Hexagonal CuZn2Ga from first principles

CuZn2Ga was derived from RhZn2Ga (P63/mmc) by replacing Rh by Cu.

Structure relaxed by r2SCAN in a DFT program. Relaxed separately: the hybrid HSE06, PBEsol and the machine-learned potential PET-OMat-S.

Computing times, on virtual CPUs of a shared AMD EPYC server
Method | k-points | One run
r2SCAN | 11×11×5 | 38 s on 1 CPU
PBEsol | 11×11×5 | 26 s on 1 CPU
r2SCAN+SOC | 11×11×5 | 56 s on 2 CPUs
HSE06 | 9×9×4 | 46 s on 6 CPUs
PET-OMat-S | n/a | under 1 s on 1 CPU
One run is the wall time to compute the 8-atom cell from scratch, at fixed geometry with those k-points, plus any analysis of its bands, orbitals and charges, which differs between methods.

HSE06 tends to make a metal's bands too wide and its moments too large, so a GGA is often nearer to measurement. The density of states is a broadened average over interpolated bands, and can be 20% or more from the value at the Fermi level itself.

The crystal is hexagonal (P63/mmc). Its primitive cell in POSCAR format:
CuZn2Ga
1.0
4.1666 0 0
-2.0833 3.6084 0
0 0 7.663
Zn Ga Cu
4 2 2
Direct
0.3333 0.6667 0.5769
0.6667 0.3333 0.4231
0.6667 0.3333 0.0769
0.3333 0.6667 0.9231
0 0 0.25
0 0 0.75
0.3333 0.6667 0.25
0.6667 0.3333 0.75

Property | r2SCAN | HSE06 | PBEsol | PET-OMat-S
Formation energy (eV/atom) | −0.014 | −0.031 | −0.024 | −0.017
Volume per atom (Å³) | 14.40 | 15.05 | 14.26 | 15.11
Bulk modulus (GPa) | n/a | n/a | 98 | 78
Density of states at E_F (states/eV per atom) | 0.27 | 0.26 | 0.29 | n/a
Highest phonon at Γ (cm⁻¹) | n/a | n/a | 230 | 210

It has no band gap in r2SCAN, and the states at the Fermi level are mainly Ga p and Zn s. It has none in HSE06 either.

At 0 K, PBEsol finds an imaginary vibration in a supercell of 256 atoms, which may only come from too few k-points.